Relaxed structures from a DFT study of H on O's site in SnO2 (P42/mnm)

They can include metastable forms, forms that only their symmetry keeps from distorting, and reference structures, such as a clean host or a free molecule. Many lattices were held, and may come from another functional.

A supercell with the defect (1 H, 47 O and 24 Sn atoms, charge +1), relaxed in r2SCAN:
72
Lattice="9.5296 0 0 0 9.5296 0 0 0 9.6208" pbc="T T T"
O 6.231 1.448 0
H 1.474 1.473 0
O 3.281 3.281 0
O 8.064 3.319 0
Sn 4.767 4.768 0
Sn 9.518 4.778 0
O 1.447 6.231 0
O 6.217 6.218 0
O 8.046 8.047 0
O 3.319 8.064 0
Sn 4.778 9.518 0
Sn 9.467 9.467 0
O 3.804 0.917 1.584
O 8.65 0.958 1.578
Sn 2.422 2.423 1.646
Sn 7.145 2.391 1.601
O 0.917 3.805 1.584
O 5.671 3.831 1.602
O 3.831 5.672 1.602
O 8.605 5.687 1.607
Sn 2.391 7.145 1.601
Sn 7.131 7.132 1.612
O 5.687 8.606 1.608
O 0.961 8.653 1.577
Sn 0.008 0.007 3.206
O 1.468 1.464 3.195
O 6.224 1.451 3.196
O 3.32 3.321 3.226
O 8.073 3.303 3.205
Sn 4.778 4.778 3.214
Sn 9.526 4.762 3.209
O 1.448 6.227 3.196
O 6.228 6.229 3.217
O 3.302 8.073 3.205
O 8.083 8.083 3.189
Sn 4.761 9.527 3.209
O 3.838 0.929 4.811
O 8.615 0.932 4.81
Sn 2.383 2.383 4.81
Sn 7.143 2.378 4.81
O 0.929 3.839 4.81
O 5.695 3.84 4.811
O 3.839 5.695 4.81
O 8.609 5.696 4.81
Sn 2.378 7.143 4.81
Sn 7.167 7.167 4.81
O 0.932 8.616 4.811
O 5.696 8.609 4.81
Sn 0.007 0.008 6.415
O 6.226 1.449 6.425
O 1.464 1.468 6.426
O 3.321 3.32 6.395
O 8.073 3.303 6.415
Sn 4.778 4.778 6.407
Sn 9.526 4.761 6.412
O 1.45 6.224 6.424
O 6.228 6.229 6.404
O 3.303 8.073 6.415
O 8.083 8.083 6.432
Sn 4.761 9.526 6.412
O 3.805 0.917 8.037
O 8.652 0.961 8.044
Sn 2.423 2.422 7.975
Sn 7.145 2.391 8.02
O 0.917 3.804 8.037
O 5.672 3.831 8.019
O 3.83 5.672 8.019
O 8.606 5.687 8.013
Sn 2.391 7.145 8.019
Sn 7.132 7.131 8.009
O 5.687 8.605 8.014
O 0.958 8.651 8.043

A supercell with the defect (1 H, 127 O and 64 Sn atoms, charge +1), relaxed in r2SCAN:
192
Lattice="-9.5296 -9.5296 0 9.5296 -9.5296 0 0 -9.5296 12.8278" pbc="T T T"
O -1.457 -15.745 0
Sn -0.01 -14.281 0
O 1.463 -12.851 0
O -3.304 -12.835 0
O -6.216 -10.986 0
O -1.46 -10.989 0
O 3.311 -10.996 0
Sn -4.752 -9.539 0
Sn 0 -9.53 0
Sn 4.764 -9.532 0
H -8.062 -8.062 0.001
O -3.321 -8.067 0
O 1.457 -8.073 0
O 6.243 -8.088 0
O -6.254 -6.254 0
O -1.467 -6.218 0
O 3.309 -6.22 0
Sn -4.765 -4.765 0
Sn -0.002 -4.766 0
Sn 4.766 -4.764 0
O -3.315 -3.315 0
O 1.442 -3.287 0
O -1.48 -1.48 0
Sn -0.06 -0.06 0
O -0.874 -18.098 1.579
Sn -2.384 -16.668 1.601
O 0.915 -15.261 1.585
O -3.839 -15.218 1.601
O -5.688 -13.368 1.601
O -0.917 -13.374 1.609
O 3.827 -13.391 1.603
Sn -7.139 -11.914 1.601
Sn -2.381 -11.911 1.605
Sn 2.382 -11.913 1.604
Sn 7.132 -11.928 1.611
O 0.922 -10.46 1.602
O 5.69 -10.461 1.601
O -8.569 -10.405 1.579
O -3.845 -10.448 1.609
O -5.731 -8.614 1.585
O -0.93 -8.607 1.602
O 3.845 -8.604 1.601
Sn -2.383 -7.148 1.604
Sn 2.383 -7.147 1.6
O -3.861 -5.702 1.603
O 0.926 -5.685 1.601
O -0.931 -3.839 1.602
Sn 2.422 -16.637 1.656
Sn 0.007 -19.052 3.21
O -3.289 -17.614 3.199
O 1.466 -17.592 3.204
O -1.45 -15.758 3.204
O 3.318 -15.741 3.236
Sn -4.764 -14.293 3.206
Sn 0 -14.3 3.213
Sn 4.775 -14.284 3.218
O 1.464 -12.854 3.202
O -8.083 -12.819 3.199
O -3.306 -12.837 3.204
O 6.225 -12.835 3.215
O -6.228 -10.979 3.204
O -1.458 -10.987 3.205
O 3.311 -10.994 3.205
O 8.08 -10.978 3.191
Sn -4.77 -9.53 3.213
Sn 0 -9.529 3.205
Sn 4.766 -9.531 3.204
O -3.324 -8.066 3.203
O 1.457 -8.073 3.201
O -1.465 -6.219 3.205
O 3.309 -6.22 3.2
Sn -0.001 -4.764 3.205
O 0.93 -19.975 4.808
O -0.916 -18.129 4.808
O 3.835 -18.133 4.813
Sn -2.381 -16.677 4.811
Sn 2.383 -16.676 4.836
O -3.836 -15.219 4.805
O 0.926 -15.224 4.813
O 5.692 -15.218 4.815
O -5.689 -13.366 4.805
O -0.924 -13.371 4.811
O 3.842 -13.367 4.815
O 8.606 -13.363 4.806
Sn -7.148 -11.911 4.811
Sn -2.382 -11.911 4.809
Sn 2.381 -11.914 4.81
Sn 7.157 -11.902 4.813
O -3.842 -10.455 4.811
O 0.925 -10.457 4.806
O 5.696 -10.454 4.806
O -0.927 -8.604 4.806
O 3.844 -8.603 4.805
Sn -2.384 -7.148 4.81
Sn 2.385 -7.145 4.799
O 0.927 -5.686 4.805
O -1.453 -20.512 6.416
O 3.306 -20.515 6.415
Sn 0.001 -19.058 6.419
O -3.306 -17.604 6.412
O 1.457 -17.602 6.426
O -1.456 -15.753 6.415
O -6.219 -15.748 6.402
O 3.311 -15.748 6.426
Sn -4.76 -14.29 6.408
Sn -0.002 -14.293 6.418
Sn 4.769 -14.29 6.419
O -8.074 -12.836 6.412
O -3.303 -12.833 6.414
O 1.455 -12.836 6.415
O 6.226 -12.833 6.413
O -1.454 -10.983 6.412
O 3.306 -10.985 6.413
Sn -4.764 -9.531 6.418
Sn 0.001 -9.528 6.409
Sn 4.766 -9.532 6.41
O -3.306 -8.075 6.415
O 1.458 -8.073 6.401
O -1.456 -6.223 6.413
Sn -0.002 -4.764 6.41
O -0.924 -22.9 8.017
Sn -2.382 -21.441 8.019
Sn 2.381 -21.444 8.017
O -3.842 -19.984 8.017
O 0.925 -19.987 8.022
O -5.694 -18.133 8.015
O -0.928 -18.134 8.022
O 3.844 -18.133 8.022
Sn -7.147 -16.676 7.991
Sn -2.384 -16.678 8.017
Sn 2.385 -16.674 8.029
Sn 7.148 -16.677 8.017
O -8.603 -15.224 8.015
O -3.838 -15.218 8.012
O 0.926 -15.216 8.023
O 5.693 -15.219 8.022
O -5.688 -13.367 8.012
O -0.924 -13.363 8.022
O 3.84 -13.366 8.022
Sn -2.373 -11.902 8.014
Sn 2.382 -11.911 8.017
O -3.834 -10.454 8.022
O 0.93 -10.446 8.02
O -0.916 -8.599 8.02
Sn 0 -23.829 9.615
O -3.306 -22.366 9.624
O 1.464 -22.384 9.625
O -1.458 -20.516 9.623
O 3.311 -20.524 9.623
Sn -4.77 -19.059 9.615
Sn 0 -19.059 9.623
Sn 4.766 -19.06 9.623
O -8.063 -17.593 9.623
O -3.324 -17.596 9.625
O 1.458 -17.602 9.627
O 6.24 -17.613 9.629
O 8.079 -15.758 9.624
O -6.211 -15.741 9.592
O -1.465 -15.748 9.623
O 3.309 -15.749 9.628
Sn -4.755 -14.284 9.61
Sn -0.001 -14.293 9.623
Sn 4.766 -14.293 9.622
O -3.305 -12.835 9.613
O 1.446 -12.819 9.629
O -1.449 -10.979 9.637
O 3.301 -10.98 9.624
Sn 0.007 -9.523 9.618
O 0.916 -24.79 11.243
O -0.917 -22.903 11.219
O 3.827 -22.92 11.225
Sn -2.381 -21.44 11.222
Sn 2.382 -21.442 11.224
O -3.845 -19.977 11.219
O 0.922 -19.989 11.226
O 5.69 -19.99 11.226
O -5.731 -18.143 11.243
O -0.93 -18.136 11.226
O 3.845 -18.133 11.227
O 8.654 -18.099 11.249
Sn -2.383 -16.678 11.224
Sn 2.383 -16.676 11.228
Sn 7.145 -16.668 11.226
Sn -7.108 -16.637 11.172
O -3.861 -15.232 11.225
O 0.926 -15.215 11.227
O 5.691 -15.218 11.226
O -0.931 -13.368 11.226
O 3.842 -13.368 11.226
Sn -2.398 -11.928 11.217
Sn 2.391 -11.914 11.226
O 0.96 -10.404 11.249

A supercell with the defect (1 H, 47 O and 24 Sn atoms, charge +1), relaxed in HSE06:
72
Lattice="9.5124 0 0 0 9.5124 0 0 0 9.5805" pbc="T T T"
O 6.221 1.446 0
H 1.483 1.484 0
O 3.276 3.276 0
O 8.049 3.311 0
Sn 4.759 4.759 0
Sn 9.502 4.768 0
O 1.446 6.221 0
O 6.206 6.206 0
O 3.311 8.049 0
O 8.025 8.025 0
Sn 9.437 9.437 0
Sn 4.768 9.502 0
O 3.799 0.917 1.578
O 8.636 0.954 1.568
Sn 2.421 2.421 1.64
Sn 7.133 2.387 1.595
O 0.917 3.8 1.578
O 5.662 3.826 1.595
O 3.826 5.662 1.595
O 8.59 5.675 1.6
Sn 2.387 7.133 1.594
Sn 7.115 7.115 1.607
O 0.955 8.638 1.568
O 5.674 8.591 1.601
Sn 0.009 0.008 3.192
O 6.215 1.449 3.183
O 1.466 1.464 3.18
O 3.314 3.314 3.213
O 8.059 3.295 3.192
Sn 4.77 4.769 3.201
Sn 9.51 4.754 3.195
O 1.448 6.217 3.183
O 6.218 6.218 3.205
O 3.295 8.059 3.192
O 8.067 8.068 3.175
Sn 4.753 9.51 3.195
O 3.832 0.926 4.791
O 8.601 0.929 4.79
Sn 2.378 2.378 4.79
Sn 7.131 2.374 4.79
O 0.926 3.832 4.79
O 5.685 3.834 4.791
O 3.834 5.685 4.79
O 8.595 5.685 4.79
Sn 2.374 7.131 4.79
Sn 7.155 7.156 4.79
O 0.929 8.601 4.791
O 5.685 8.595 4.79
Sn 0.008 0.009 6.389
O 6.217 1.448 6.398
O 1.464 1.466 6.401
O 3.314 3.314 6.367
O 8.059 3.295 6.389
Sn 4.769 4.769 6.38
Sn 9.51 4.753 6.385
O 1.449 6.215 6.397
O 6.218 6.218 6.375
O 3.295 8.059 6.389
O 8.068 8.067 6.406
Sn 4.753 9.51 6.386
Sn 2.421 2.421 7.941
O 3.8 0.917 8.002
O 8.638 0.955 8.013
Sn 7.133 2.387 7.986
O 0.917 3.799 8.003
O 5.662 3.826 7.985
O 3.826 5.662 7.985
O 8.591 5.674 7.98
Sn 2.387 7.133 7.986
Sn 7.115 7.115 7.973
O 0.954 8.636 8.012
O 5.675 8.59 7.98

A supercell with the defect (1 H, 47 O and 24 Sn atoms, charge +1), relaxed in PBEsol:
72
Lattice="9.5435 0 0 0 9.5435 0 0 0 9.6478" pbc="T T T"
H 1.479 1.479 -0.001
O 6.243 1.451 0
O 3.285 3.285 0
O 8.072 3.324 0
Sn 4.775 4.775 0
Sn 9.532 4.786 0
O 1.451 6.243 0
O 6.229 6.229 0
O 3.324 8.072 0
O 8.056 8.056 0
Sn 4.786 9.532 0
Sn 9.48 9.48 0
O 3.81 0.915 1.588
O 8.669 0.962 1.582
Sn 7.156 2.395 1.606
O 0.915 3.812 1.589
O 5.677 3.837 1.606
O 3.838 5.677 1.607
O 8.619 5.694 1.612
Sn 7.141 7.142 1.617
Sn 2.395 7.156 1.605
O 5.694 8.62 1.613
O 0.965 8.672 1.582
Sn 2.425 2.426 1.65
Sn 0.008 0.008 3.214
O 1.473 1.467 3.205
O 6.235 1.454 3.205
O 3.323 3.324 3.234
O 8.083 3.305 3.215
Sn 4.785 4.785 3.223
Sn 9.54 4.768 3.217
O 1.451 6.239 3.205
O 6.24 6.24 3.227
O 3.305 8.083 3.215
O 8.093 8.093 3.198
Sn 4.767 9.541 3.218
O 3.847 0.929 4.825
O 8.63 0.932 4.823
Sn 2.387 2.387 4.824
Sn 7.153 2.38 4.824
O 0.929 3.847 4.823
O 5.7 3.846 4.824
O 3.846 5.7 4.823
O 8.623 5.702 4.824
Sn 2.38 7.153 4.824
Sn 7.179 7.179 4.824
O 0.932 8.63 4.824
O 5.702 8.623 4.824
Sn 0.008 0.008 6.433
O 1.467 1.473 6.443
O 6.239 1.451 6.443
O 3.324 3.323 6.414
O 8.083 3.305 6.433
Sn 4.784 4.785 6.425
Sn 9.541 4.767 6.43
O 1.454 6.235 6.443
O 6.24 6.24 6.421
O 3.306 8.083 6.433
Sn 4.768 9.54 6.431
O 8.093 8.093 6.45
Sn 2.426 2.425 7.998
Sn 7.156 2.395 8.042
O 5.678 3.838 8.041
O 3.837 5.677 8.042
O 8.62 5.694 8.035
Sn 7.142 7.141 8.031
Sn 2.395 7.156 8.042
O 5.694 8.619 8.036
O 3.812 0.915 8.059
O 8.672 0.965 8.066
O 0.915 3.81 8.06
O 0.962 8.668 8.065
